Relaxed structures: ZrPtSi2

Biaxial strain was applied to ZrPtSi2 in the (001) plane. Positive strain is tensile. Indices refer to the conventional cell of the ordered crystal (Pmn21). The atoms and the rest of the lattice relaxed, so that the only stress is the imposed one.

ZrPtSi2 (Pmn21), -1.2% biaxial strain in the (001) plane, relaxed in PBEsol:
{"group": "Pmn2_1", "cell": {"a": 4.016, "b": 5.679, "c": 5.359}, "sites": [["Pt", "2a", 0, 0.3955, 0.6394], ["Si", "2a", 0, 0.3484, 0.1362], ["Si", "2a", 0, 0.7652, 0.3606], ["Zr", "2a", 0, 0.9073, 0.8638]]}

ZrPtSi2 (Pmn21), +1.2% biaxial strain in the (001) plane, relaxed in PBEsol:
{"group": "Pmn2_1", "cell": {"a": 4.114, "b": 5.817, "c": 5.237}, "sites": [["Pt", "2a", 0, 0.3966, 0.6387], ["Si", "2a", 0, 0.3497, 0.1371], ["Si", "2a", 0, 0.7651, 0.3603], ["Zr", "2a", 0, 0.91, 0.8639]]}

ZrPtSi2 (Pmn21), +2.4% biaxial strain in the (001) plane, relaxed in PBEsol:
{"group": "Pmn2_1", "cell": {"a": 4.163, "b": 5.886, "c": 5.186}, "sites": [["Pt", "2a", 0, 0.3971, 0.6377], ["Si", "2a", 0, 0.3493, 0.1372], ["Si", "2a", 0, 0.7639, 0.3605], ["Zr", "2a", 0, 0.9118, 0.8645]]}

ZrPtSi2 (Pmn21), +2.4% biaxial strain in the (001) plane, other dimensions held, relaxed in PBEsol:
{"group": "Pmn2_1", "cell": {"a": 4.163, "b": 5.886, "c": 5.293}, "sites": [["Pt", "2a", 0, 0.3974, 0.6413], ["Si", "2a", 0, 0.3516, 0.1372], ["Si", "2a", 0, 0.7645, 0.359], ["Zr", "2a", 0, 0.9095, 0.8625]]}
